Relaxed structures: CoNiO3

Biaxial strain was applied to CoNiO3 in the (0001) plane. Positive strain is tensile. The atoms and the rest of the lattice relaxed, so that the only stress is the imposed one.

CoNiO3 (R-3), -1.5% biaxial strain in the (0001) plane, spin-polarized, relaxed in PBEsol (VASP):
{"group": "R-3", "cell": {"a": 4.71, "c": 13.214}, "sites": [["Co", "6c", 0, 0, 0.1544], ["Ni", "6c", 0, 0, 0.3508], ["O", "18f", 0.0082, 0.3092, 0.7525]]}

CoNiO3 (R-3), -3% biaxial strain in the (0001) plane, spin-polarized, relaxed in PBEsol (VASP):
{"group": "R-3", "cell": {"a": 4.638, "c": 13.429}, "sites": [["Co", "6c", 0, 0, 0.1551], ["Ni", "6c", 0, 0, 0.3496], ["O", "18f", 0.0079, 0.3103, 0.7526]]}

CoNiO3 (R-3), -4.5% biaxial strain in the (0001) plane, spin-polarized, relaxed in PBEsol (VASP):
{"group": "R-3", "cell": {"a": 4.566, "c": 13.65}, "sites": [["Co", "6c", 0, 0, 0.1557], ["Ni", "6c", 0, 0, 0.3484], ["O", "18f", 0.0075, 0.3115, 0.7527]]}

CoNiO3 (R-3), -4.5% biaxial strain in the (0001) plane, other dimensions held, spin-polarized, relaxed in PBEsol (VASP):
{"group": "R-3", "cell": {"a": 4.566, "c": 13.003}, "sites": [["Co", "6c", 0, 0, 0.1545], ["Ni", "6c", 0, 0, 0.3497], ["O", "18f", 0.007, 0.3111, 0.752]]}
